Relaxed structures: MgB4

In MgB4, one Mg atom in 8 was replaced by Cu, Ag or Bi. All runs used one cell of 40 atoms, in which the atoms and the lattice relaxed.

MgB4 (Pnma), relaxed in r2SCAN+D4:
{"group": "Pnma", "cell": {"a": 5.458, "b": 4.368, "c": 7.384}, "sites": [["B", "4c", 0.0523, 0.25, 0.6477], ["B", "4c", 0.2208, 0.25, 0.8477], ["B", "8d", 0.1334, 0.0581, 0.4373], ["Mg", "4c", 0.0444, 0.25, 0.1389]]}

Cu substituting for Mg in MgB4 (Pnma), 1 in 8, relaxed in r2SCAN:
40
Lattice="-5.522 4.3886 -0.0012 5.522 4.3886 0.0012 -0.0017 -4.3886 -7.2993" pbc="T T T"
B 2.04 -1.945 -6.835
B 2.037 -0.257 -6.84
B -3.482 -0.25 -6.836
B 2.037 2.451 -6.84
Mg -0.199 -1.101 -6.283
Mg -0.199 3.295 -6.283
B -4.316 1.097 -6.212
B -2.492 1.097 -6.179
B 1.211 1.097 -6.193
B 3.035 1.097 -6.225
B 3.985 1.097 -4.763
B -1.583 1.097 -4.686
B 0.271 1.097 -4.729
B 0.278 5.486 -4.744
Mg -2.95 3.214 -4.634
Mg 2.572 3.369 -4.632
B -0.718 -0.254 -4.093
B -0.718 2.448 -4.093
B 4.802 2.449 -4.102
B -0.72 4.134 -4.104
B 0.734 0.25 -3.198
B -4.773 1.936 -3.187
B 0.734 1.944 -3.198
B 0.749 4.647 -3.186
Cu -2.626 1.097 -2.743
B -0.268 -1.111 -2.552
Mg 2.967 1.097 -2.621
B -0.268 3.305 -2.552
B -3.974 3.312 -2.533
B 1.548 3.271 -2.531
Mg 0.112 1.097 -1.057
B -3.04 3.322 -1.089
B -1.218 3.297 -1.101
B 2.482 3.26 -1.088
B 4.304 3.286 -1.1
Mg 0.268 5.486 -1.027
B -2.081 1.936 -0.532
B 3.441 4.646 -0.531
B -2.008 4.642 -0.427
B -2.008 6.329 -0.427

Cu substituting for Mg in MgB4 (Pnma), 1 in 8, relaxed in PBEsol:
40
Lattice="-5.4814 4.389 -0.0027 5.4814 4.389 0.0027 -0.0036 -4.389 -7.3006" pbc="T T T"
B 2.021 -1.946 -6.836
B 2.017 -0.256 -6.844
B -3.46 -0.249 -6.839
B 2.017 2.45 -6.844
Mg -0.225 -1.1 -6.285
Mg -0.225 3.294 -6.285
B -4.287 1.097 -6.206
B -2.472 1.097 -6.182
B 1.2 1.097 -6.185
B 3.018 1.097 -6.241
B 3.957 1.097 -4.775
B -1.581 1.097 -4.683
B 0.265 1.097 -4.723
B 0.281 5.486 -4.739
Mg -2.951 3.22 -4.636
Mg 2.53 3.364 -4.633
B -0.719 -0.252 -4.087
B -0.719 2.447 -4.087
B 4.765 2.448 -4.101
B -0.716 4.136 -4.103
B 0.732 0.249 -3.201
B -4.732 1.937 -3.192
B 0.732 1.945 -3.201
B 0.749 4.646 -3.189
Cu -2.611 1.097 -2.728
B -0.267 -1.114 -2.558
Mg 2.974 1.097 -2.62
B -0.267 3.308 -2.558
B -3.942 3.313 -2.527
B 1.54 3.27 -2.525
Mg 0.134 1.097 -1.056
B -3.021 3.328 -1.083
B -1.208 3.299 -1.111
B 2.461 3.255 -1.081
B 4.273 3.285 -1.109
Mg 0.297 5.486 -1.027
B -2.07 1.937 -0.547
B 3.411 4.647 -0.544
B -1.987 4.642 -0.421
B -1.987 6.331 -0.421

Cu substituting for Mg in MgB4 (Pnma), 1 in 8, relaxed in r2SCAN+D4:
40
Lattice="-5.497 4.3772 -0.0014 5.497 4.3772 0.0014 -0.002 -4.3772 -7.2831" pbc="T T T"
B 2.026 -1.94 -6.821
B 2.023 -0.256 -6.827
B -3.471 -0.249 -6.823
B 2.023 2.445 -6.827
Mg -0.205 -1.098 -6.266
Mg -0.205 3.287 -6.266
B -4.301 1.094 -6.2
B -2.482 1.094 -6.165
B 1.201 1.094 -6.18
B 3.021 1.094 -6.212
B 3.963 1.094 -4.751
B -1.581 1.094 -4.675
B 0.268 1.094 -4.719
B 0.276 5.472 -4.733
Mg -2.943 3.21 -4.627
Mg 2.554 3.355 -4.626
B -0.719 -0.253 -4.082
B -0.719 2.441 -4.082
B 4.776 2.442 -4.091
B -0.721 4.124 -4.093
B 0.734 0.249 -3.193
B -4.748 1.931 -3.182
B 0.734 1.939 -3.193
B 0.749 4.634 -3.18
Cu -2.604 1.094 -2.733
Mg 2.96 1.094 -2.611
B -0.266 -1.109 -2.546
B -3.952 3.304 -2.529
B -0.266 3.297 -2.546
B 1.545 3.262 -2.527
Mg 0.119 1.094 -1.057
B -3.025 3.314 -1.087
B -1.209 3.289 -1.097
B 2.472 3.251 -1.086
B 4.288 3.277 -1.096
Mg 0.273 5.472 -1.027
B -2.068 1.932 -0.53
B 3.429 4.634 -0.528
B -1.995 4.63 -0.424
B -1.995 6.313 -0.424

Ag substituting for Mg in MgB4 (Pnma), 1 in 8, relaxed in r2SCAN:
40
Lattice="-5.5339 4.3978 0.0036 5.5339 4.3978 -0.0036 0.0049 -4.3978 -7.3715" pbc="T T T"
B 2.051 -1.949 -6.897
B 2.057 -0.259 -6.898
B -3.483 -0.25 -6.894
B 2.057 2.458 -6.898
Mg -0.206 -1.108 -6.355
Mg -0.206 3.306 -6.355
B -2.473 1.099 -6.274
B 3.056 1.099 -6.274
B -4.307 1.099 -6.247
B 1.24 1.099 -6.243
B -1.517 1.099 -4.836
B 0.316 1.099 -4.781
B 3.997 1.099 -4.814
B 0.287 5.497 -4.773
Mg -2.98 3.24 -4.678
Mg 2.554 3.357 -4.681
B -0.697 -0.255 -4.174
B -0.697 2.454 -4.174
B 4.811 2.457 -4.157
B -0.723 4.139 -4.153
B 0.732 0.25 -3.229
B -4.836 1.942 -3.195
B 0.732 1.949 -3.229
B 0.698 4.654 -3.199
Ag -2.5 1.099 -2.774
Mg 2.982 1.099 -2.66
B -0.297 -1.099 -2.589
B -0.297 3.298 -2.589
B -4.011 3.318 -2.537
B 1.523 3.279 -2.54
Mg 0.152 1.099 -1.056
B -3.066 3.319 -1.08
B -1.234 3.305 -1.113
B 2.468 3.277 -1.084
B 4.3 3.292 -1.117
Mg 0.266 5.497 -1.021
B -2.058 1.949 -0.472
B 3.476 4.648 -0.475
B -2.035 4.655 -0.457
B -2.035 6.339 -0.457

Ag substituting for Mg in MgB4 (Pnma), 1 in 8, relaxed in PBEsol:
40
Lattice="-5.4874 4.3973 0.0004 5.4874 4.3973 -0.0004 0.0006 -4.3973 -7.3743" pbc="T T T"
B 2.027 -1.95 -6.899
B 2.033 -0.258 -6.901
B -3.46 -0.249 -6.898
B 2.033 2.457 -6.901
Mg -0.239 -1.107 -6.36
Mg -0.239 3.306 -6.36
B -2.453 1.099 -6.279
B 3.035 1.099 -6.291
B -4.275 1.099 -6.242
B 1.226 1.099 -6.235
B -1.516 1.099 -4.833
B 0.31 1.099 -4.773
B 3.964 1.099 -4.827
B 0.288 5.497 -4.769
Mg -2.982 3.246 -4.681
Mg 2.506 3.35 -4.681
B -0.698 -0.254 -4.167
B -0.698 2.453 -4.167
B 4.768 2.456 -4.155
B -0.72 4.14 -4.155
B 0.731 0.248 -3.233
B -4.791 1.942 -3.201
B 0.731 1.951 -3.233
B 0.697 4.654 -3.201
Ag -2.485 1.099 -2.773
Mg 2.991 1.099 -2.66
B -0.298 -1.102 -2.597
B -0.298 3.3 -2.597
B -3.975 3.318 -2.53
B 1.512 3.278 -2.53
Mg 0.176 1.099 -1.054
B -3.044 3.323 -1.075
B -1.223 3.307 -1.126
B 2.443 3.273 -1.075
B 4.265 3.289 -1.127
Mg 0.298 5.497 -1.018
B -2.044 1.948 -0.49
B 3.443 4.648 -0.49
B -2.012 4.654 -0.451
B -2.012 6.339 -0.451

Ag substituting for Mg in MgB4 (Pnma), 1 in 8, relaxed in r2SCAN+D4:
40
Lattice="-5.5072 4.3862 0.0032 5.5072 4.3862 -0.0032 0.0043 -4.3862 -7.3555" pbc="T T T"
B 2.036 -1.944 -6.884
B 2.043 -0.259 -6.884
B -3.471 -0.249 -6.881
B 2.043 2.452 -6.884
Mg -0.213 -1.104 -6.339
B -2.463 1.097 -6.26
B 3.04 1.097 -6.26
Mg -0.213 3.297 -6.339
B -4.291 1.097 -6.234
B 1.229 1.097 -6.231
B -1.515 1.097 -4.825
B 0.313 1.097 -4.771
B 3.974 1.097 -4.803
B 0.285 5.483 -4.763
Mg -2.972 3.234 -4.67
Mg 2.535 3.345 -4.674
B -0.697 -0.255 -4.164
B -0.697 2.448 -4.164
B 4.784 2.451 -4.146
B -0.723 4.129 -4.143
B 0.732 0.249 -3.225
B -4.81 1.937 -3.19
B 0.732 1.944 -3.225
B 0.697 4.642 -3.193
Ag -2.484 1.097 -2.763
Mg 2.975 1.097 -2.652
B -0.295 -1.096 -2.583
B -0.295 3.289 -2.583
B -3.987 3.309 -2.532
B 1.52 3.271 -2.536
Mg 0.161 1.097 -1.055
B -3.051 3.311 -1.078
B -1.224 3.296 -1.11
B 2.457 3.268 -1.081
B 4.283 3.283 -1.113
Mg 0.272 5.483 -1.02
B -2.044 1.944 -0.469
B -2.021 4.643 -0.454
B 3.463 4.636 -0.473
B -2.021 6.323 -0.454

Ag substituting for Mg in MgB4 (Pnma), 1 in 8, relaxed in HSE06:
40
Lattice="-5.4994 4.3902 0.0035 5.4994 4.3902 -0.0035 0.0047 -4.3902 -7.3863" pbc="T T T"
B 2.04 -1.947 -6.91
B 2.048 -0.258 -6.909
B -3.459 -0.248 -6.906
B 2.048 2.453 -6.909
Mg -0.231 -1.103 -6.374
Mg -0.231 3.298 -6.374
B -2.447 1.098 -6.291
B 3.048 1.098 -6.293
B -4.273 1.098 -6.248
B 1.241 1.098 -6.245
B -1.501 1.098 -4.854
B 0.325 1.098 -4.785
B 3.98 1.098 -4.834
B 0.296 5.488 -4.776
Mg -2.984 3.236 -4.683
Mg 2.515 3.349 -4.687
B -0.689 -0.253 -4.185
B -0.689 2.448 -4.185
B 4.784 2.452 -4.169
B -0.715 4.133 -4.165
B 0.727 0.247 -3.234
B -4.812 1.94 -3.199
B 0.727 1.948 -3.234
B 0.688 4.645 -3.203
Ag -2.474 1.098 -2.776
Mg 2.99 1.098 -2.67
B -0.307 -1.095 -2.602
B -0.307 3.29 -2.602
B -3.992 3.311 -2.532
B 1.507 3.275 -2.536
Mg 0.176 1.098 -1.053
B -3.057 3.313 -1.076
B -1.233 3.3 -1.127
B 2.443 3.272 -1.08
B 4.266 3.285 -1.131
Mg 0.291 5.488 -1.018
B -2.046 1.946 -0.475
B -2.025 4.646 -0.459
B 3.453 4.639 -0.478
B -2.025 6.329 -0.459

Bi substituting for Mg in MgB4 (Pnma), 1 in 8, relaxed in r2SCAN:
40
Lattice="-5.469 4.4135 0.0112 5.469 4.4135 -0.0112 0.0156 -4.4135 -7.596" pbc="T T T"
B 2.033 -1.951 -7.08
B -3.436 -0.256 -7.068
B 2.049 -0.26 -7.097
B 2.049 2.467 -7.097
Mg -0.267 -1.144 -6.575
Mg -0.267 3.351 -6.575
B -2.381 1.103 -6.539
B 3.073 1.103 -6.465
B -4.213 1.103 -6.37
B 1.281 1.103 -6.402
B -1.359 1.103 -5.172
B 3.964 1.103 -4.969
B 0.395 1.103 -4.912
Mg 2.396 3.125 -4.856
B 0.311 5.517 -4.877
Mg -3.073 3.495 -4.845
B -0.64 -0.274 -4.386
B -0.64 2.48 -4.386
B 4.755 2.471 -4.302
B -0.714 4.149 -4.291
B 0.731 0.253 -3.306
B 0.731 1.954 -3.306
B 0.631 4.676 -3.261
B 0.631 6.358 -3.261
Bi -2.357 1.103 -2.962
B -0.347 -1.081 -2.7
Mg 3.049 1.103 -2.737
B -0.347 3.288 -2.7
B -4.008 3.32 -2.553
B 1.461 3.3 -2.565
B -1.25 3.311 -1.166
B 4.219 3.309 -1.177
B -3.076 3.309 -1.055
B 2.393 3.311 -1.066
Mg 0.31 1.103 -1.039
Mg 0.28 5.517 -0.991
B -2.047 4.676 -0.508
B -2.047 6.357 -0.508
B -1.98 1.959 -0.397
B 3.489 4.662 -0.409

Bi substituting for Mg in MgB4 (Pnma), 1 in 8, relaxed in PBEsol:
40
Lattice="-5.4143 4.4138 0.0112 5.4143 4.4138 -0.0112 0.0154 -4.4138 -7.6087" pbc="T T T"
B 2.014 -1.951 -7.09
B -3.401 -0.256 -7.078
B 2.028 -0.259 -7.103
B 2.028 2.466 -7.103
Mg -0.294 -1.14 -6.593
B -2.347 1.103 -6.559
Mg -0.294 3.347 -6.593
B 3.055 1.103 -6.491
B -4.164 1.103 -6.365
B 1.271 1.103 -6.397
B -1.343 1.103 -5.181
B 3.933 1.103 -4.997
B 0.402 1.103 -4.903
Mg 2.345 3.146 -4.859
B 0.327 5.517 -4.874
Mg -3.07 3.474 -4.848
B -0.634 -0.273 -4.394
B -0.634 2.48 -4.394
B 4.708 2.47 -4.317
B -0.707 4.151 -4.306
B 0.72 0.253 -3.306
B 0.72 1.953 -3.306
B 0.629 4.676 -3.265
B 0.629 6.359 -3.265
Bi -2.314 1.103 -2.928
Mg 3.051 1.103 -2.756
B -0.358 -1.084 -2.721
B -0.358 3.291 -2.721
B 1.44 3.301 -2.557
B -3.974 3.32 -2.546
B -1.243 3.311 -1.188
B 4.171 3.309 -1.199
B 2.356 3.315 -1.059
Mg 0.351 1.103 -1.033
B -3.058 3.306 -1.047
Mg 0.305 5.517 -0.989
B -2.028 4.676 -0.516
B -2.028 6.359 -0.516
B -1.962 1.96 -0.406
B 3.452 4.661 -0.417

Bi substituting for Mg in MgB4 (Pnma), 1 in 8, relaxed in r2SCAN+D4:
40
Lattice="-5.4408 4.4025 0.0108 5.4408 4.4025 -0.0108 0.0151 -4.4025 -7.5821" pbc="T T T"
B 2.019 -1.946 -7.067
B -3.422 -0.255 -7.056
B 2.035 -0.26 -7.084
B 2.035 2.461 -7.084
Mg -0.274 -1.14 -6.562
Mg -0.274 3.341 -6.562
B -2.368 1.101 -6.528
B 3.058 1.101 -6.454
B -4.195 1.101 -6.357
B 1.271 1.101 -6.39
B -1.355 1.101 -5.162
B 3.94 1.101 -4.96
B 0.394 1.101 -4.902
B 0.311 5.503 -4.867
Mg 2.377 3.12 -4.849
Mg -3.064 3.484 -4.838
B -0.64 -0.273 -4.378
B -0.64 2.475 -4.378
B 4.726 2.464 -4.294
B -0.714 4.139 -4.283
B 0.73 0.252 -3.3
B 0.73 1.949 -3.3
B 0.631 4.664 -3.256
B 0.631 6.342 -3.256
Bi -2.342 1.101 -2.951
B -0.347 -1.079 -2.696
Mg 3.041 1.101 -2.733
B -0.347 3.28 -2.696
B 1.456 3.292 -2.56
B -3.985 3.312 -2.549
B -1.241 3.304 -1.165
B 4.2 3.3 -1.176
B -3.062 3.301 -1.052
B 2.379 3.303 -1.063
Mg 0.32 1.101 -1.038
Mg 0.285 5.503 -0.99
B -2.034 4.665 -0.508
B -2.034 6.341 -0.508
B -1.966 1.954 -0.396
B 3.475 4.65 -0.407

Bi substituting for Mg in MgB4 (Pnma), 1 in 8, relaxed in HSE06:
40
Lattice="-5.4315 4.4049 0.0108 5.4315 4.4049 -0.0108 0.0149 -4.4049 -7.6097" pbc="T T T"
B 2.022 -1.947 -7.091
B -3.41 -0.255 -7.08
B 2.038 -0.259 -7.104
B 2.038 2.461 -7.104
Mg -0.29 -1.138 -6.593
B -2.353 1.101 -6.557
Mg -0.29 3.341 -6.593
B 3.062 1.101 -6.483
B -4.175 1.101 -6.372
B 1.279 1.101 -6.402
B -1.346 1.101 -5.181
B 3.947 1.101 -4.99
B 0.402 1.101 -4.911
Mg 2.355 3.125 -4.861
Mg -3.076 3.482 -4.85
B 0.324 5.506 -4.879
B -0.632 -0.272 -4.394
B -0.632 2.474 -4.394
B 4.726 2.465 -4.315
B -0.705 4.143 -4.304
B 0.723 0.251 -3.307
B 0.723 1.951 -3.307
B 0.626 4.666 -3.265
B 0.626 6.346 -3.265
Bi -2.326 1.101 -2.959
Mg 3.055 1.101 -2.75
B -0.358 -1.078 -2.714
B -0.358 3.28 -2.714
B 1.443 3.296 -2.56
B -3.989 3.312 -2.549
B -1.25 3.303 -1.181
B 4.181 3.305 -1.192
B -3.066 3.298 -1.051
B 2.365 3.309 -1.062
Mg 0.335 1.101 -1.034
Mg 0.302 5.506 -0.987
B -2.036 4.666 -0.514
B -2.036 6.346 -0.514
B -1.972 1.954 -0.405
B 3.46 4.653 -0.416
